Relaxed structures: GeO2

In GeO2, one Ge atom in 8 (site 2 of 3) was replaced by Ga, Ag or Sb. All runs used one cell of 24 atoms, in which the atoms and the lattice relaxed.

Ga substituting for Ge (site 2 of 3) in GeO2 (C2), 1 in 8, spin-polarized, relaxed in PBE (VASP):
24
Lattice="-3.3186 3.6433 6.3146 -3.5653 -7.4497 0.1271 3.6008 -3.8058 6.3856" pbc="T T T"
O -0.197 -0.369 0.049
Ge -0.916 -0.588 1.652
O 0.4 -1.075 2.723
Ge -4.708 -5.06 3.19
O -0.904 -4.253 3.773
O 2.211 -2.547 4.295
O -2.933 -2.505 4.352
O -3.517 -5.366 4.476
Ge -2.299 -4.103 4.831
O -1.747 -4.118 6.469
O 1.375 -5.572 7.93
O -3.908 -5.674 7.959
Ga -2.557 -4.432 8.088
O -2.2 -0.231 8.277
O -0.425 -7.676 8.428
O -3.373 -2.876 8.624
O 1.961 -2.898 8.649
Ge -1.644 1.34 8.918
Ge 0.106 -6.085 9.058
O -1.201 -4.933 9.225
Ge -2.826 -1.446 9.426
O -2.546 -8.076 10.196
O -1.603 -1.762 10.695
Ge -0.417 -0.489 11.067

Ag substituting for Ge (site 2 of 3) in GeO2 (C2), 1 in 8, spin-polarized, relaxed in PBE (VASP):
24
Lattice="-3.4876 3.8914 6.7443 -3.6606 -6.6273 -0.5887 3.6902 -2.775 6.029" pbc="T T T"
Ge -0.956 -0.263 1.557
O 0.412 -0.758 2.567
Ge -4.967 -4.272 2.949
O -0.946 -3.421 3.384
O -3.506 -4.671 3.877
O -3.084 -1.795 4.248
Ge -2.361 -3.426 4.431
O 3.371 -2.853 5.956
O -1.714 -3.674 6.06
O -4.451 -3.603 6.879
O 1.37 -4.167 7.515
Ag -2.685 -3.017 7.648
O -1.15 -5.454 8.2
O 2.091 -1.536 8.239
O -2.302 0.542 8.282
O -0.919 -2.634 8.535
Ge -0.005 -4.156 8.641
Ge -1.698 2.169 8.737
O -3.658 -1.972 9.012
O -4.208 -4.717 9.49
Ge -3.017 -0.433 9.607
O 0.988 -0.54 10.638
O -1.867 -0.567 10.959
Ge -0.41 0.442 11.072

Sb substituting for Ge (site 2 of 3) in GeO2 (C2), 1 in 8, spin-polarized, relaxed in PBE (VASP):
24
Lattice="-3.4785 3.6306 6.2934 -3.7324 -7.2245 0.0167 3.7665 -3.5971 6.2449" pbc="T T T"
Ge -0.96 -0.462 1.576
O 0.316 -0.982 2.679
Ge -4.946 -4.773 3.092
O -0.948 -4.287 3.789
O 2.392 -2.339 3.996
O -3.724 -5.172 4.319
O -2.91 -2.39 4.314
Ge -2.398 -4.046 4.729
O 3.541 -3.83 6.231
O -1.916 -4.147 6.405
O -4.49 -5.235 7.476
O 1.536 -5.281 7.725
O -0.529 -7.109 8.25
Sb -2.68 -4.572 8.15
O -2.472 -0.158 8.17
O 2.067 -2.57 8.416
O -3.452 -2.85 8.654
Ge -1.899 1.441 8.695
Ge 0.278 -5.649 8.913
O -0.87 -4.309 9.056
Ge -2.975 -1.345 9.4
O -2.671 -7.643 9.927
O -1.645 -1.544 10.578
Ge -0.428 -0.276 10.839
